Relaxed structures: Fe2CoSi

Biaxial strain was applied to Fe2CoSi in the (001) plane. Positive strain is tensile. The atoms and the rest of the lattice relaxed, so that the only stress is the imposed one.

Fe2CoSi (F-43m), spin-polarized, relaxed in GAM (VASP):
{"group": "F-43m", "cell": {"a": 5.584}, "sites": [["Co", "4b", 0, 0, 0.5], ["Fe", "4a", 0, 0, 0], ["Fe", "4d", 0.25, 0.25, 0.75], ["Si", "4c", 0.25, 0.25, 0.25]]}

Fe2CoSi (F-43m), spin-polarized, relaxed in LDA (our DFT code):
{"group": "F-43m", "cell": {"a": 5.474}, "sites": [["Co", "4b", 0, 0, 0.5], ["Fe", "4a", 0, 0, 0], ["Fe", "4d", 0.25, 0.25, 0.75], ["Si", "4c", 0.25, 0.25, 0.25]]}

Fe2CoSi (F-43m), +1% biaxial strain in the (001) plane, spin-polarized, relaxed in PBEsol (VASP):
{"group": "I-4m2", "cell": {"a": 3.951, "c": 5.462}, "sites": [["Co", "2b", 0, 0, 0.5], ["Fe", "2a", 0, 0, 0], ["Fe", "2d", 0, 0.5, 0.75], ["Si", "2c", 0, 0.5, 0.25]]}

Fe2CoSi (F-43m), +1% biaxial strain in the (001) plane, spin-polarized, relaxed in GAM (VASP):
{"group": "I-4m2", "cell": {"a": 3.988, "c": 5.522}, "sites": [["Co", "2b", 0, 0, 0.5], ["Fe", "2a", 0, 0, 0], ["Fe", "2d", 0, 0.5, 0.75], ["Si", "2c", 0, 0.5, 0.25]]}

Fe2CoSi (F-43m), +1% biaxial strain in the (001) plane, spin-polarized, relaxed in LDA (our DFT code):
{"group": "I-4m2", "cell": {"a": 3.91, "c": 5.401}, "sites": [["Co", "2b", 0, 0, 0.5], ["Fe", "2a", 0, 0, 0], ["Fe", "2d", 0, 0.5, 0.75], ["Si", "2c", 0, 0.5, 0.25]]}

Fe2CoSi (F-43m), +1% biaxial strain in the (001) plane, spin-polarized, relaxed in r2SCAN (our DFT code):
{"group": "I-4m2", "cell": {"a": 3.975, "c": 5.505}, "sites": [["Co", "2b", 0, 0, 0.5], ["Fe", "2a", 0, 0, 0], ["Fe", "2d", 0, 0.5, 0.75], ["Si", "2c", 0, 0.5, 0.25]]}

Fe2CoSi (F-43m), +2% biaxial strain in the (001) plane, spin-polarized, relaxed in PBEsol (VASP):
{"group": "I-4m2", "cell": {"a": 3.99, "c": 5.398}, "sites": [["Co", "2b", 0, 0, 0.5], ["Fe", "2a", 0, 0, 0], ["Fe", "2c", 0, 0.5, 0.25], ["Si", "2d", 0, 0.5, 0.75]]}

Fe2CoSi (F-43m), +2% biaxial strain in the (001) plane, spin-polarized, relaxed in GAM (VASP):
{"group": "I-4m2", "cell": {"a": 4.028, "c": 5.463}, "sites": [["Co", "2b", 0, 0, 0.5], ["Fe", "2a", 0, 0, 0], ["Fe", "2d", 0, 0.5, 0.75], ["Si", "2c", 0, 0.5, 0.25]]}

Fe2CoSi (F-43m), +2% biaxial strain in the (001) plane, spin-polarized, relaxed in LDA (our DFT code):
{"group": "I-4m2", "cell": {"a": 3.948, "c": 5.342}, "sites": [["Co", "2b", 0, 0, 0.5], ["Fe", "2a", 0, 0, 0], ["Fe", "2d", 0, 0.5, 0.75], ["Si", "2c", 0, 0.5, 0.25]]}

Fe2CoSi (F-43m), +2% biaxial strain in the (001) plane, spin-polarized, relaxed in r2SCAN (our DFT code):
{"group": "I-4m2", "cell": {"a": 4.014, "c": 5.451}, "sites": [["Co", "2b", 0, 0, 0.5], ["Fe", "2a", 0, 0, 0], ["Fe", "2c", 0, 0.5, 0.25], ["Si", "2d", 0, 0.5, 0.75]]}

Fe2CoSi (F-43m), +3% biaxial strain in the (001) plane, spin-polarized, relaxed in PBEsol (VASP):
{"group": "I-4m2", "cell": {"a": 4.029, "c": 5.348}, "sites": [["Co", "2b", 0, 0, 0.5], ["Fe", "2a", 0, 0, 0], ["Fe", "2d", 0, 0.5, 0.75], ["Si", "2c", 0, 0.5, 0.25]]}

Fe2CoSi (F-43m), +3% biaxial strain in the (001) plane, spin-polarized, relaxed in GAM (VASP):
{"group": "I-4m2", "cell": {"a": 4.067, "c": 5.411}, "sites": [["Co", "2b", 0, 0, 0.5], ["Fe", "2a", 0, 0, 0], ["Fe", "2c", 0, 0.5, 0.25], ["Si", "2d", 0, 0.5, 0.75]]}

Fe2CoSi (F-43m), +3% biaxial strain in the (001) plane, spin-polarized, relaxed in LDA (our DFT code):
{"group": "I-4m2", "cell": {"a": 3.987, "c": 5.29}, "sites": [["Co", "2b", 0, 0, 0.5], ["Fe", "2a", 0, 0, 0], ["Fe", "2c", 0, 0.5, 0.25], ["Si", "2d", 0, 0.5, 0.75]]}

Fe2CoSi (F-43m), +3% biaxial strain in the (001) plane, spin-polarized, relaxed in r2SCAN (our DFT code):
{"group": "I-4m2", "cell": {"a": 4.053, "c": 5.4}, "sites": [["Co", "2b", 0, 0, 0.5], ["Fe", "2a", 0, 0, 0], ["Fe", "2d", 0, 0.5, 0.75], ["Si", "2c", 0, 0.5, 0.25]]}

Fe2CoSi (F-43m), +3% biaxial strain in the (001) plane, other dimensions held, spin-polarized, relaxed in PBEsol (VASP):
{"group": "I-4m2", "cell": {"a": 4.029, "c": 5.532}, "sites": [["Co", "2b", 0, 0, 0.5], ["Fe", "2a", 0, 0, 0], ["Fe", "2d", 0, 0.5, 0.75], ["Si", "2c", 0, 0.5, 0.25]]}

Fe2CoSi (F-43m), +3% biaxial strain in the (001) plane, other dimensions held, spin-polarized, relaxed in GAM (VASP):
{"group": "I-4m2", "cell": {"a": 4.067, "c": 5.584}, "sites": [["Co", "2b", 0, 0, 0.5], ["Fe", "2a", 0, 0, 0], ["Fe", "2c", 0, 0.5, 0.25], ["Si", "2d", 0, 0.5, 0.75]]}

Fe2CoSi (F-43m), +3% biaxial strain in the (001) plane, other dimensions held, spin-polarized, relaxed in LDA (our DFT code):
{"group": "I-4m2", "cell": {"a": 3.987, "c": 5.474}, "sites": [["Co", "2b", 0, 0, 0.5], ["Fe", "2a", 0, 0, 0], ["Fe", "2c", 0, 0.5, 0.25], ["Si", "2d", 0, 0.5, 0.75]]}

Fe2CoSi (F-43m), +3% biaxial strain in the (001) plane, other dimensions held, spin-polarized, relaxed in r2SCAN (our DFT code):
{"group": "I-4m2", "cell": {"a": 4.053, "c": 5.565}, "sites": [["Co", "2b", 0, 0, 0.5], ["Fe", "2a", 0, 0, 0], ["Fe", "2d", 0, 0.5, 0.75], ["Si", "2c", 0, 0.5, 0.25]]}
